Relaxed structures: C8H5ClN4

In C8H5ClN4 at 3 GPa, every Cl atom was replaced by F, Br or I. Each began in the structure of C8H5ClN4, and the atoms and the lattice relaxed at 3 GPa within its symmetry.

C8H5ClN4 (P-1), at 3 GPa, relaxed in rVV10 (our DFT code):
{"group": "P-1", "cell": {"a": 3.457, "b": 9.438, "c": 10.921, "alpha": 105.39, "beta": 97.29, "gamma": 94.7}, "sites": [["C", "2i", 0.1657, 0.5663, 0.218], ["C", "2i", 0.2461, 0.1113, 0.3695], ["C", "2i", 0.3148, 0.1902, 0.1942], ["C", "2i", 0.3261, 0.6605, 0.1539], ["C", "2i", 0.3745, 0.661, 0.6154], ["C", "2i", 0.4389, 0.7283, 0.4114], ["C", "2i", 0.4691, 0.2051, 0.7701], ["C", "2i", 0.4785, 0.24, 0.4477], ["Cl", "2i", 0.184, 0.169, 0.0312], ["H", "2i", 0.0136, 0.5384, 0.8325], ["H", "2i", 0.1188, 0.0281, 0.4101], ["H", "2i", 0.1899, 0.5585, 0.5641], ["H", "2i", 0.2888, 0.6325, 0.0495], ["H", "2i", 0.3479, 0.1214, 0.8114], ["N", "2i", 0.1589, 0.0858, 0.2414], ["N", "2i", 0.2163, 0.6002, 0.3468], ["N", "2i", 0.4062, 0.1705, 0.6414], ["N", "2i", 0.4482, 0.6868, 0.7431]]}

C8H5ClN4 (P-1), at 3 GPa, relaxed in vdW-DF3-opt2 (Quantum ESPRESSO):
{"group": "P-1", "cell": {"a": 3.404, "b": 9.409, "c": 10.896, "alpha": 105.77, "beta": 96.89, "gamma": 94.03}, "sites": [["C", "2i", 0.17, 0.5662, 0.2194], ["C", "2i", 0.2443, 0.1111, 0.3682], ["C", "2i", 0.3137, 0.1895, 0.1927], ["C", "2i", 0.3331, 0.6599, 0.1553], ["C", "2i", 0.3758, 0.6613, 0.6168], ["C", "2i", 0.4415, 0.7284, 0.413], ["C", "2i", 0.4633, 0.2055, 0.7685], ["C", "2i", 0.4766, 0.24, 0.4462], ["Cl", "2i", 0.1816, 0.1682, 0.0302], ["H", "2i", 0.0113, 0.5392, 0.8319], ["H", "2i", 0.1159, 0.0276, 0.4096], ["H", "2i", 0.1897, 0.5578, 0.565], ["H", "2i", 0.2979, 0.6313, 0.0498], ["H", "2i", 0.3406, 0.1211, 0.8101], ["N", "2i", 0.1577, 0.0853, 0.24], ["N", "2i", 0.2184, 0.6004, 0.3483], ["N", "2i", 0.4026, 0.1707, 0.6396], ["N", "2i", 0.4489, 0.6876, 0.7447]]}

C8H5ClN4 (P-1), at 3 GPa, relaxed in r2SCAN+rVV10 (our DFT code):
{"group": "P-1", "cell": {"a": 3.418, "b": 9.439, "c": 10.869, "alpha": 105.91, "beta": 96.67, "gamma": 94.41}, "sites": [["C", "2i", 0.1697, 0.5675, 0.2194], ["C", "2i", 0.2461, 0.1123, 0.3686], ["C", "2i", 0.3156, 0.1909, 0.1944], ["C", "2i", 0.3292, 0.6612, 0.1553], ["C", "2i", 0.3778, 0.6609, 0.6156], ["C", "2i", 0.4404, 0.7284, 0.4123], ["C", "2i", 0.467, 0.2051, 0.7682], ["C", "2i", 0.477, 0.2404, 0.447], ["Cl", "2i", 0.1871, 0.1692, 0.0322], ["H", "2i", 0.0079, 0.5369, 0.8315], ["H", "2i", 0.1198, 0.0295, 0.4091], ["H", "2i", 0.196, 0.5584, 0.5638], ["H", "2i", 0.2925, 0.6334, 0.051], ["H", "2i", 0.3457, 0.1218, 0.8091], ["N", "2i", 0.1603, 0.0871, 0.241], ["N", "2i", 0.2195, 0.6011, 0.3478], ["N", "2i", 0.4053, 0.1711, 0.6398], ["N", "2i", 0.4503, 0.6866, 0.7429]]}

C8H5ClN4 (P-1), at 3 GPa, relaxed in HSE06+D3(BJ) (our DFT code):
{"group": "P-1", "cell": {"a": 3.467, "b": 9.471, "c": 10.856, "alpha": 105.38, "beta": 96.34, "gamma": 95.59}, "sites": [["C", "2i", 0.1682, 0.5697, 0.2215], ["C", "2i", 0.2457, 0.1127, 0.3692], ["C", "2i", 0.313, 0.1918, 0.1948], ["C", "2i", 0.3261, 0.6637, 0.1571], ["C", "2i", 0.3769, 0.6614, 0.6166], ["C", "2i", 0.4414, 0.729, 0.4129], ["C", "2i", 0.4662, 0.2039, 0.7674], ["C", "2i", 0.477, 0.2401, 0.4466], ["Cl", "2i", 0.1836, 0.1707, 0.0338], ["H", "2i", 0.0105, 0.5343, 0.8285], ["H", "2i", 0.1202, 0.0295, 0.4101], ["H", "2i", 0.192, 0.5598, 0.5657], ["H", "2i", 0.2864, 0.6371, 0.0531], ["H", "2i", 0.3429, 0.1208, 0.8088], ["N", "2i", 0.1601, 0.0883, 0.2424], ["N", "2i", 0.2218, 0.6024, 0.3492], ["N", "2i", 0.404, 0.171, 0.6398], ["N", "2i", 0.4528, 0.6864, 0.7432]]}

C8H5FN4 (P-1), at 3 GPa, relaxed in r2SCAN+D3(BJ) (our DFT code):
{"group": "P-1", "cell": {"a": 3.371, "b": 9.567, "c": 10.017, "alpha": 101.77, "beta": 98.18, "gamma": 94.96}, "sites": [["C", "2i", 0.125, 0.5742, 0.2163], ["C", "2i", 0.2184, 0.1085, 0.3662], ["C", "2i", 0.249, 0.1743, 0.167], ["C", "2i", 0.2574, 0.6664, 0.1378], ["C", "2i", 0.4193, 0.6716, 0.6438], ["C", "2i", 0.4341, 0.7307, 0.4127], ["C", "2i", 0.4557, 0.2357, 0.4365], ["C", "2i", 0.4743, 0.7961, 0.2093], ["F", "2i", 0.1368, 0.1451, 0.0309], ["H", "2i", 0.0607, 0.5268, 0.8296], ["H", "2i", 0.1078, 0.0301, 0.4198], ["H", "2i", 0.1903, 0.6411, 0.0264], ["H", "2i", 0.2299, 0.5712, 0.5981], ["H", "2i", 0.4186, 0.1237, 0.843], ["N", "2i", 0.1089, 0.0775, 0.2295], ["N", "2i", 0.2113, 0.6053, 0.3538], ["N", "2i", 0.4346, 0.1712, 0.6535], ["N", "2i", 0.4805, 0.2967, 0.2186]]}

C8H5FN4 (P-1), at 3 GPa, relaxed in rVV10 (our DFT code):
{"group": "P-1", "cell": {"a": 3.393, "b": 9.568, "c": 10.079, "alpha": 101.86, "beta": 98.45, "gamma": 95.0}, "sites": [["C", "2i", 0.1241, 0.5736, 0.2134], ["C", "2i", 0.2175, 0.1086, 0.3661], ["C", "2i", 0.2532, 0.1752, 0.1672], ["C", "2i", 0.2582, 0.667, 0.136], ["C", "2i", 0.4163, 0.67, 0.642], ["C", "2i", 0.4339, 0.7305, 0.4117], ["C", "2i", 0.4565, 0.2363, 0.4374], ["C", "2i", 0.4756, 0.7975, 0.2085], ["F", "2i", 0.1427, 0.1455, 0.0292], ["H", "2i", 0.0628, 0.528, 0.8336], ["H", "2i", 0.1034, 0.0295, 0.4188], ["H", "2i", 0.1917, 0.6422, 0.0244], ["H", "2i", 0.2264, 0.5689, 0.5956], ["H", "2i", 0.4167, 0.1214, 0.8431], ["N", "2i", 0.1091, 0.0776, 0.2288], ["N", "2i", 0.2094, 0.6042, 0.3514], ["N", "2i", 0.4335, 0.1701, 0.6538], ["N", "2i", 0.4859, 0.2985, 0.2198]]}

C8H5FN4 (P-1), at 3 GPa, relaxed in vdW-DF3-opt2 (Quantum ESPRESSO):
{"group": "P-1", "cell": {"a": 3.343, "b": 9.521, "c": 10.082, "alpha": 101.95, "beta": 98.41, "gamma": 94.33}, "sites": [["C", "2i", 0.1236, 0.5732, 0.215], ["C", "2i", 0.2168, 0.1082, 0.3662], ["C", "2i", 0.2523, 0.1747, 0.1676], ["C", "2i", 0.2601, 0.666, 0.1375], ["C", "2i", 0.4157, 0.6703, 0.6422], ["C", "2i", 0.4339, 0.7306, 0.4125], ["C", "2i", 0.4565, 0.236, 0.4371], ["C", "2i", 0.4777, 0.7966, 0.2094], ["F", "2i", 0.1403, 0.1453, 0.0299], ["H", "2i", 0.0661, 0.5291, 0.832], ["H", "2i", 0.1015, 0.0286, 0.4196], ["H", "2i", 0.1943, 0.6404, 0.0251], ["H", "2i", 0.223, 0.5685, 0.5954], ["H", "2i", 0.4129, 0.122, 0.843], ["N", "2i", 0.1081, 0.0772, 0.2292], ["N", "2i", 0.2082, 0.6044, 0.3527], ["N", "2i", 0.4324, 0.1703, 0.6532], ["N", "2i", 0.4859, 0.2979, 0.2199]]}

C8H5FN4 (P-1), at 3 GPa, relaxed in r2SCAN+rVV10 (our DFT code):
{"group": "P-1", "cell": {"a": 3.354, "b": 9.557, "c": 9.995, "alpha": 101.94, "beta": 97.93, "gamma": 94.71}, "sites": [["C", "2i", 0.1221, 0.5739, 0.2166], ["C", "2i", 0.2165, 0.1082, 0.3663], ["C", "2i", 0.2448, 0.1736, 0.1666], ["C", "2i", 0.2535, 0.6657, 0.1374], ["C", "2i", 0.4219, 0.672, 0.6446], ["C", "2i", 0.4335, 0.7308, 0.4127], ["C", "2i", 0.4543, 0.2355, 0.4363], ["C", "2i", 0.4708, 0.7956, 0.2086], ["F", "2i", 0.1307, 0.1441, 0.0303], ["H", "2i", 0.0646, 0.5272, 0.829], ["H", "2i", 0.1067, 0.0298, 0.4205], ["H", "2i", 0.1848, 0.6402, 0.0257], ["H", "2i", 0.2319, 0.5715, 0.5989], ["H", "2i", 0.4233, 0.1243, 0.8443], ["N", "2i", 0.1054, 0.0769, 0.2295], ["N", "2i", 0.2101, 0.6053, 0.3544], ["N", "2i", 0.4363, 0.1713, 0.654], ["N", "2i", 0.4766, 0.2961, 0.2176]]}

C8H5FN4 (P-1), at 3 GPa, relaxed in HSE06+D3(BJ) (our DFT code):
{"group": "P-1", "cell": {"a": 3.401, "b": 9.617, "c": 10.038, "alpha": 101.93, "beta": 98.05, "gamma": 95.98}, "sites": [["C", "2i", 0.1234, 0.5752, 0.2164], ["C", "2i", 0.218, 0.1094, 0.3654], ["C", "2i", 0.2521, 0.1759, 0.1677], ["C", "2i", 0.2565, 0.6677, 0.1391], ["C", "2i", 0.4178, 0.6706, 0.6424], ["C", "2i", 0.4346, 0.7305, 0.4128], ["C", "2i", 0.4559, 0.2363, 0.4366], ["C", "2i", 0.4778, 0.7966, 0.2113], ["F", "2i", 0.1433, 0.1472, 0.0328], ["H", "2i", 0.0637, 0.5259, 0.8301], ["H", "2i", 0.1062, 0.0304, 0.4181], ["H", "2i", 0.1874, 0.6432, 0.0281], ["H", "2i", 0.2286, 0.5699, 0.5959], ["H", "2i", 0.4117, 0.1232, 0.8402], ["N", "2i", 0.1114, 0.079, 0.2293], ["N", "2i", 0.211, 0.6057, 0.3532], ["N", "2i", 0.4315, 0.1716, 0.6522], ["N", "2i", 0.483, 0.2983, 0.2208]]}

C8H5BrN4 (P-1), at 3 GPa, relaxed in r2SCAN+D3(BJ) (our DFT code):
{"group": "P-1", "cell": {"a": 3.515, "b": 9.393, "c": 11.138, "alpha": 106.52, "beta": 95.45, "gamma": 94.93}, "sites": [["Br", "2i", 0.1621, 0.1825, 0.0294], ["C", "2i", 0.167, 0.5721, 0.2308], ["C", "2i", 0.2415, 0.1128, 0.367], ["C", "2i", 0.3101, 0.1969, 0.1997], ["C", "2i", 0.3364, 0.6638, 0.1682], ["C", "2i", 0.3758, 0.6607, 0.615], ["C", "2i", 0.4411, 0.732, 0.4189], ["C", "2i", 0.4572, 0.2028, 0.7573], ["C", "2i", 0.4759, 0.2389, 0.4444], ["H", "2i", 0.0159, 0.5306, 0.8189], ["H", "2i", 0.1139, 0.0289, 0.4053], ["H", "2i", 0.1891, 0.5601, 0.5638], ["H", "2i", 0.3046, 0.6344, 0.0664], ["H", "2i", 0.3313, 0.1203, 0.7976], ["N", "2i", 0.1551, 0.0912, 0.2432], ["N", "2i", 0.2147, 0.6063, 0.3561], ["N", "2i", 0.3994, 0.1681, 0.632], ["N", "2i", 0.4527, 0.6826, 0.7384]]}

C8H5BrN4 (P-1), at 3 GPa, relaxed in rVV10 (our DFT code):
{"group": "P-1", "cell": {"a": 3.536, "b": 9.385, "c": 11.185, "alpha": 106.17, "beta": 95.91, "gamma": 95.01}, "sites": [["Br", "2i", 0.151, 0.183, 0.0276], ["C", "2i", 0.1646, 0.5705, 0.2301], ["C", "2i", 0.2402, 0.1112, 0.3673], ["C", "2i", 0.3067, 0.1956, 0.1989], ["C", "2i", 0.3367, 0.6621, 0.1672], ["C", "2i", 0.3737, 0.6614, 0.6155], ["C", "2i", 0.4402, 0.7323, 0.4186], ["C", "2i", 0.4573, 0.2033, 0.7588], ["C", "2i", 0.4764, 0.2381, 0.4444], ["H", "2i", 0.0203, 0.5326, 0.8194], ["H", "2i", 0.1116, 0.027, 0.406], ["H", "2i", 0.184, 0.5605, 0.5649], ["H", "2i", 0.3066, 0.6317, 0.0652], ["H", "2i", 0.3316, 0.1204, 0.7996], ["N", "2i", 0.1514, 0.0892, 0.243], ["N", "2i", 0.2115, 0.6055, 0.3558], ["N", "2i", 0.3994, 0.1674, 0.633], ["N", "2i", 0.4524, 0.6835, 0.7394]]}

C8H5BrN4 (P-1), at 3 GPa, relaxed in vdW-DF3-opt2 (Quantum ESPRESSO):
{"group": "P-1", "cell": {"a": 3.485, "b": 9.352, "c": 11.158, "alpha": 106.58, "beta": 95.42, "gamma": 94.41}, "sites": [["Br", "2i", 0.1516, 0.1817, 0.0268], ["C", "2i", 0.1643, 0.5707, 0.2315], ["C", "2i", 0.2361, 0.1115, 0.3664], ["C", "2i", 0.3041, 0.1953, 0.1978], ["C", "2i", 0.3376, 0.662, 0.1683], ["C", "2i", 0.3779, 0.6609, 0.6165], ["C", "2i", 0.4414, 0.7325, 0.42], ["C", "2i", 0.4569, 0.2032, 0.7577], ["C", "2i", 0.4733, 0.2383, 0.4432], ["H", "2i", 0.0236, 0.5331, 0.8184], ["H", "2i", 0.1059, 0.027, 0.4058], ["H", "2i", 0.1876, 0.5587, 0.5653], ["H", "2i", 0.3077, 0.6309, 0.0652], ["H", "2i", 0.3311, 0.1195, 0.7989], ["N", "2i", 0.1479, 0.0892, 0.242], ["N", "2i", 0.2111, 0.6061, 0.3574], ["N", "2i", 0.3988, 0.1672, 0.6317], ["N", "2i", 0.456, 0.6834, 0.7406]]}

C8H5BrN4 (P-1), at 3 GPa, relaxed in r2SCAN+rVV10 (our DFT code):
{"group": "P-1", "cell": {"a": 3.499, "b": 9.389, "c": 11.13, "alpha": 107.07, "beta": 94.92, "gamma": 94.71}, "sites": [["Br", "2i", 0.1658, 0.1816, 0.0287], ["C", "2i", 0.1656, 0.5724, 0.2309], ["C", "2i", 0.2403, 0.1129, 0.3662], ["C", "2i", 0.3111, 0.1966, 0.1992], ["C", "2i", 0.3347, 0.6642, 0.1683], ["C", "2i", 0.3775, 0.6603, 0.6152], ["C", "2i", 0.4414, 0.732, 0.4194], ["C", "2i", 0.458, 0.2025, 0.7567], ["C", "2i", 0.4746, 0.2392, 0.4439], ["H", "2i", 0.018, 0.5304, 0.8191], ["H", "2i", 0.1121, 0.029, 0.4045], ["H", "2i", 0.1919, 0.5592, 0.5637], ["H", "2i", 0.3018, 0.6348, 0.0662], ["H", "2i", 0.3321, 0.1198, 0.7968], ["N", "2i", 0.1548, 0.0909, 0.2423], ["N", "2i", 0.214, 0.6064, 0.3564], ["N", "2i", 0.399, 0.1679, 0.6311], ["N", "2i", 0.4529, 0.6825, 0.7388]]}

C8H5BrN4 (P-1), at 3 GPa, relaxed in HSE06+D3(BJ) (our DFT code):
{"group": "P-1", "cell": {"a": 3.542, "b": 9.421, "c": 11.099, "alpha": 106.31, "beta": 94.78, "gamma": 95.94}, "sites": [["Br", "2i", 0.1547, 0.1837, 0.0306], ["C", "2i", 0.1651, 0.5741, 0.2324], ["C", "2i", 0.2401, 0.1129, 0.3672], ["C", "2i", 0.3055, 0.1975, 0.1996], ["C", "2i", 0.333, 0.6663, 0.1693], ["C", "2i", 0.376, 0.6613, 0.6164], ["C", "2i", 0.4417, 0.7328, 0.4195], ["C", "2i", 0.4572, 0.2014, 0.7569], ["C", "2i", 0.4753, 0.2385, 0.4437], ["H", "2i", 0.0186, 0.5286, 0.8166], ["H", "2i", 0.1131, 0.0286, 0.4061], ["H", "2i", 0.1863, 0.5612, 0.566], ["H", "2i", 0.2987, 0.6378, 0.0675], ["H", "2i", 0.3296, 0.1189, 0.7976], ["N", "2i", 0.1527, 0.0919, 0.244], ["N", "2i", 0.216, 0.6074, 0.3574], ["N", "2i", 0.3986, 0.1677, 0.6319], ["N", "2i", 0.4566, 0.6825, 0.7392]]}

C8H5IN4 (P-1), at 3 GPa, relaxed in r2SCAN+D3(BJ) (our DFT code):
{"group": "P-1", "cell": {"a": 4.009, "b": 8.603, "c": 11.517, "alpha": 70.7, "beta": 89.31, "gamma": 84.84}, "sites": [["C", "2i", 0.1429, 0.3901, 0.2727], ["C", "2i", 0.2133, 0.8796, 0.3585], ["C", "2i", 0.3089, 0.7846, 0.2], ["C", "2i", 0.3241, 0.3013, 0.209], ["C", "2i", 0.3743, 0.3396, 0.6293], ["C", "2i", 0.438, 0.8212, 0.7241], ["C", "2i", 0.4536, 0.2516, 0.4454], ["C", "2i", 0.4607, 0.7635, 0.428], ["H", "2i", 0.0597, 0.5172, 0.7708], ["H", "2i", 0.0716, 0.9638, 0.3971], ["H", "2i", 0.1766, 0.4331, 0.5825], ["H", "2i", 0.281, 0.3258, 0.112], ["H", "2i", 0.2952, 0.9019, 0.7655], ["I", "2i", 0.174, 0.7832, 0.0255], ["N", "2i", 0.1367, 0.8915, 0.2431], ["N", "2i", 0.2058, 0.3661, 0.3908], ["N", "2i", 0.3708, 0.8474, 0.6058], ["N", "2i", 0.449, 0.3291, 0.744]]}

C8H5IN4 (P-1), at 3 GPa, relaxed in rVV10 (our DFT code):
{"group": "P-1", "cell": {"a": 3.991, "b": 8.693, "c": 11.534, "alpha": 109.31, "beta": 90.16, "gamma": 95.34}, "sites": [["C", "2i", 0.1382, 0.6034, 0.266], ["C", "2i", 0.2132, 0.1178, 0.3597], ["C", "2i", 0.3023, 0.2125, 0.2001], ["C", "2i", 0.3241, 0.6903, 0.202], ["C", "2i", 0.3738, 0.6609, 0.6271], ["C", "2i", 0.4412, 0.1834, 0.7295], ["C", "2i", 0.4488, 0.7472, 0.442], ["C", "2i", 0.4627, 0.2357, 0.4302], ["H", "2i", 0.0664, 0.4903, 0.7783], ["H", "2i", 0.0723, 0.0334, 0.3982], ["H", "2i", 0.1742, 0.5661, 0.5799], ["H", "2i", 0.2866, 0.6613, 0.1034], ["H", "2i", 0.2997, 0.1023, 0.7709], ["I", "2i", 0.1555, 0.2147, 0.0243], ["N", "2i", 0.1315, 0.1049, 0.2432], ["N", "2i", 0.1983, 0.631, 0.386], ["N", "2i", 0.3754, 0.1537, 0.6094], ["N", "2i", 0.4524, 0.6726, 0.743]]}

C8H5IN4 (P-1), at 3 GPa, relaxed in vdW-DF3-opt2 (Quantum ESPRESSO):
{"group": "P-1", "cell": {"a": 3.967, "b": 8.597, "c": 11.517, "alpha": 70.29, "beta": 89.58, "gamma": 85.32}, "sites": [["C", "2i", 0.1399, 0.3955, 0.2691], ["C", "2i", 0.2114, 0.8823, 0.3584], ["C", "2i", 0.3048, 0.7884, 0.1983], ["C", "2i", 0.325, 0.3082, 0.2048], ["C", "2i", 0.3742, 0.339, 0.629], ["C", "2i", 0.4394, 0.8178, 0.7272], ["C", "2i", 0.4514, 0.2523, 0.4442], ["C", "2i", 0.4607, 0.7644, 0.4284], ["H", "2i", 0.0668, 0.5101, 0.7752], ["H", "2i", 0.068, 0.9669, 0.3979], ["H", "2i", 0.1733, 0.4347, 0.5812], ["H", "2i", 0.2853, 0.3367, 0.1055], ["H", "2i", 0.2964, 0.8997, 0.7692], ["I", "2i", 0.1634, 0.7866, 0.0232], ["N", "2i", 0.1324, 0.8956, 0.2418], ["N", "2i", 0.2009, 0.3683, 0.3889], ["N", "2i", 0.3728, 0.847, 0.6074], ["N", "2i", 0.4508, 0.3268, 0.7449]]}

C8H5IN4 (P-1), at 3 GPa, relaxed in r2SCAN+rVV10 (our DFT code):
{"group": "P-1", "cell": {"a": 3.996, "b": 8.585, "c": 11.506, "alpha": 70.41, "beta": 89.2, "gamma": 85.12}, "sites": [["C", "2i", 0.1428, 0.3907, 0.2725], ["C", "2i", 0.2132, 0.8799, 0.3582], ["C", "2i", 0.3097, 0.7856, 0.1994], ["C", "2i", 0.3242, 0.3021, 0.2086], ["C", "2i", 0.374, 0.3393, 0.6295], ["C", "2i", 0.4381, 0.8207, 0.7242], ["C", "2i", 0.4534, 0.2517, 0.4454], ["C", "2i", 0.4607, 0.7636, 0.4278], ["H", "2i", 0.0603, 0.5165, 0.7712], ["H", "2i", 0.0711, 0.9639, 0.397], ["H", "2i", 0.176, 0.4331, 0.5825], ["H", "2i", 0.2812, 0.3271, 0.1113], ["H", "2i", 0.2953, 0.9015, 0.7656], ["I", "2i", 0.175, 0.7844, 0.0248], ["N", "2i", 0.1369, 0.8923, 0.2424], ["N", "2i", 0.2055, 0.3664, 0.3907], ["N", "2i", 0.371, 0.8473, 0.6056], ["N", "2i", 0.4483, 0.3283, 0.7445]]}

C8H5IN4 (P-1), at 3 GPa, relaxed in HSE06+D3(BJ) (our DFT code):
{"group": "P-1", "cell": {"a": 3.976, "b": 8.706, "c": 11.45, "alpha": 108.74, "beta": 90.36, "gamma": 95.99}, "sites": [["C", "2i", 0.1423, 0.6037, 0.266], ["C", "2i", 0.2155, 0.1183, 0.3597], ["C", "2i", 0.3058, 0.2128, 0.2004], ["C", "2i", 0.3243, 0.6926, 0.2026], ["C", "2i", 0.3718, 0.6615, 0.6271], ["C", "2i", 0.4403, 0.1824, 0.7289], ["C", "2i", 0.4499, 0.7468, 0.4413], ["C", "2i", 0.4641, 0.2356, 0.4303], ["H", "2i", 0.0599, 0.4911, 0.7786], ["H", "2i", 0.0747, 0.0337, 0.3981], ["H", "2i", 0.1722, 0.5671, 0.5798], ["H", "2i", 0.2845, 0.6658, 0.1045], ["H", "2i", 0.298, 0.1013, 0.7701], ["I", "2i", 0.1636, 0.214, 0.0259], ["N", "2i", 0.1359, 0.1059, 0.2437], ["N", "2i", 0.2039, 0.6303, 0.3851], ["N", "2i", 0.3753, 0.1545, 0.6096], ["N", "2i", 0.4498, 0.6731, 0.7425]]}
